Relaxed structures: Ge2As2Te5

One point defect at a time was put into Ge2As2Te5: Ge-on-As antisite; F interstitial. The perfect cell has 36 atoms. Its lattice was held, and the atoms relaxed.

A neutral Ge-on-As antisite in Ge2As2Te5 (P-3m1), 36-atom cell, spin-polarized, relaxed in rev-vdW-DF2 (VASP):
{"group": "P3m1", "cell": {"a": 8.298, "c": 16.682}, "sites": [["As", "1a", 0, 0, 0.1842], ["As", "3d", 0.0001, 0.5, 0.1748], ["As", "3d", 0.0042, 0.5021, 0.8272], ["Ge", "1a", 0, 0, 0.8233], ["Ge", "1b", "1/3", "2/3", 0.4014], ["Ge", "1c", "2/3", "1/3", 0.6141], ["Ge", "3d", 0.1654, 0.3309, 0.6079], ["Ge", "3d", 0.3346, 0.1673, 0.3915], ["Te", "1a", 0, 0, 0.4976], ["Te", "1b", "1/3", "2/3", 0.0813], ["Te", "1b", "1/3", "2/3", 0.7103], ["Te", "1c", "2/3", "1/3", 0.2863], ["Te", "1c", "2/3", "1/3", 0.9188], ["Te", "3d", 0.1668, 0.3336, 0.287], ["Te", "3d", 0.1671, 0.3343, 0.9187], ["Te", "3d", 0.3313, 0.1656, 0.0822], ["Te", "3d", 0.3342, 0.1671, 0.708], ["Te", "3d", 0.5004, 0.0008, 0.497]]}

A neutral F interstitial in Ge2As2Te5 (P-3m1), 36-atom cell, relaxed in rev-vdW-DF2 (VASP):
{"group": "P-3m1", "cell": {"a": 8.298, "c": 16.682}, "sites": [["As", "2c", 0, 0, 0.1821], ["As", "6i", 0.0078, 0.5039, 0.8231], ["F", "1a", 0, 0, 0], ["Ge", "2d", "1/3", "2/3", 0.3942], ["Ge", "6i", 0.1655, 0.3311, 0.607], ["Te", "1b", 0, 0, 0.5], ["Te", "2d", "1/3", "2/3", 0.0841], ["Te", "2d", "1/3", "2/3", 0.7096], ["Te", "3f", 0, 0.5, 0.5], ["Te", "6i", 0.1661, 0.3321, 0.2919], ["Te", "6i", 0.1666, 0.3332, 0.9138]]}
